Relaxed structures: AsSe2

Hydrostatic pressure was applied to AsSe2. The atoms and the lattice relaxed at each pressure.

AsSe2 (C2/m), relaxed in r2SCAN+D3(BJ) (VASP):
{"group": "C2/m", "cell": {"a": 14.961, "b": 3.849, "c": 5.699, "beta": 111.52}, "sites": [["As", "4i", 0.1569, 0, 0.0569], ["Se", "4i", 0.0274, 0.5, 0.8295], ["Se", "4i", 0.2091, 0, 0.7103]]}

AsSe2 (C2/m), relaxed in rev-vdW-DF2 (VASP):
{"group": "C2/m", "cell": {"a": 15.009, "b": 3.875, "c": 5.644, "beta": 111.95}, "sites": [["As", "4i", 0.1562, 0, 0.2558], ["Se", "4i", 0.0249, 0.5, 0.2302], ["Se", "4i", 0.2095, 0, 0.7171]]}

AsSe2 (C2/m), relaxed in vdW-DF2 (VASP):
{"group": "C2/m", "cell": {"a": 15.534, "b": 4.065, "c": 5.96, "beta": 110.01}, "sites": [["As", "4i", 0.1607, 0, 0.2664], ["Se", "4i", 0.0282, 0.5, 0.2204], ["Se", "4i", 0.2025, 0, 0.7043]]}

AsSe2 (C2/m), relaxed in PBEsol+D3(BJ) (GPAW):
{"group": "C2/m", "cell": {"a": 14.278, "b": 3.79, "c": 5.345, "beta": 110.85}, "sites": [["As", "4i", 0.1526, 0, 0.2509], ["Se", "4i", 0.0193, 0.5, 0.2409], ["Se", "4i", 0.2122, 0, 0.7315]]}

AsSe2 (C2/m), at 2 GPa, relaxed in r2SCAN+D3(BJ) (VASP):
{"group": "C2/m", "cell": {"a": 14.485, "b": 3.808, "c": 5.538, "beta": 111.21}, "sites": [["As", "4i", 0.1557, 0, 0.2572], ["Se", "4i", 0.022, 0.5, 0.2285], ["Se", "4i", 0.2071, 0, 0.7151]]}

AsSe2 (C2/m), at 2 GPa, relaxed in rev-vdW-DF2 (VASP):
{"group": "C2/m", "cell": {"a": 14.398, "b": 3.833, "c": 5.484, "beta": 110.2}, "sites": [["As", "4i", 0.1549, 0, 0.2552], ["Se", "4i", 0.0196, 0.5, 0.2348], ["Se", "4i", 0.2077, 0, 0.7242]]}

AsSe2 (C2/m), at 2 GPa, relaxed in vdW-DF2 (VASP):
{"group": "C2/m", "cell": {"a": 14.592, "b": 4.005, "c": 5.752, "beta": 105.25}, "sites": [["As", "4i", 0.1641, 0, 0.2632], ["Se", "4i", 0.0258, 0.5, 0.2219], ["Se", "4i", 0.1917, 0, 0.7041]]}

AsSe2 (C2/m), at 4 GPa, relaxed in r2SCAN+D3(BJ) (VASP):
{"group": "C2/m", "cell": {"a": 14.13, "b": 3.775, "c": 5.433, "beta": 110.46}, "sites": [["As", "4i", 0.1546, 0, 0.2564], ["Se", "4i", 0.0186, 0.5, 0.2315], ["Se", "4i", 0.2066, 0, 0.7203]]}

AsSe2 (C2/m), at 4 GPa, relaxed in rev-vdW-DF2 (VASP):
{"group": "C2/m", "cell": {"a": 14.027, "b": 3.796, "c": 5.361, "beta": 109.15}, "sites": [["As", "4i", 0.1534, 0, 0.2539], ["Se", "4i", 0.0165, 0.5, 0.2425], ["Se", "4i", 0.2074, 0, 0.7301]]}

AsSe2 (C2/m), at 8 GPa, relaxed in r2SCAN+D3(BJ) (VASP):
{"group": "C2/m", "cell": {"a": 12.923, "b": 3.583, "c": 5.475, "beta": 109.78}, "sites": [["As", "4i", 0.1377, 0, 0.2722], ["Se", "4i", 0.0079, 0.5, 0.7459], ["Se", "4i", 0.2087, 0, 0.7354]]}

AsSe2 (C2/m), at 8 GPa, relaxed in rev-vdW-DF2 (VASP):
{"group": "C2/m", "cell": {"a": 12.893, "b": 3.604, "c": 5.485, "beta": 109.72}, "sites": [["As", "4i", 0.137, 0, 0.265], ["Se", "4i", 0.0118, 0.5, 0.7484], ["Se", "4i", 0.2076, 0, 0.7379]]}

AsSe2 (C2/m), at 8 GPa, relaxed in vdW-DF2 (VASP):
{"group": "C2/m", "cell": {"a": 13.41, "b": 3.759, "c": 5.703, "beta": 108.26}, "sites": [["As", "4i", 0.1379, 0, 0.2808], ["Se", "4i", 0.0071, 0.5, 0.7464], ["Se", "4i", 0.2064, 0, 0.7375]]}

AsSe2 (C2/m), at 8 GPa, relaxed in PBEsol+D3(BJ) (GPAW):
{"group": "C2/m", "cell": {"a": 12.548, "b": 3.535, "c": 5.356, "beta": 110.43}, "sites": [["As", "4i", 0.1358, 0, 0.2566], ["Se", "4i", 0.0148, 0.5, 0.7503], ["Se", "4i", 0.2076, 0, 0.7395]]}
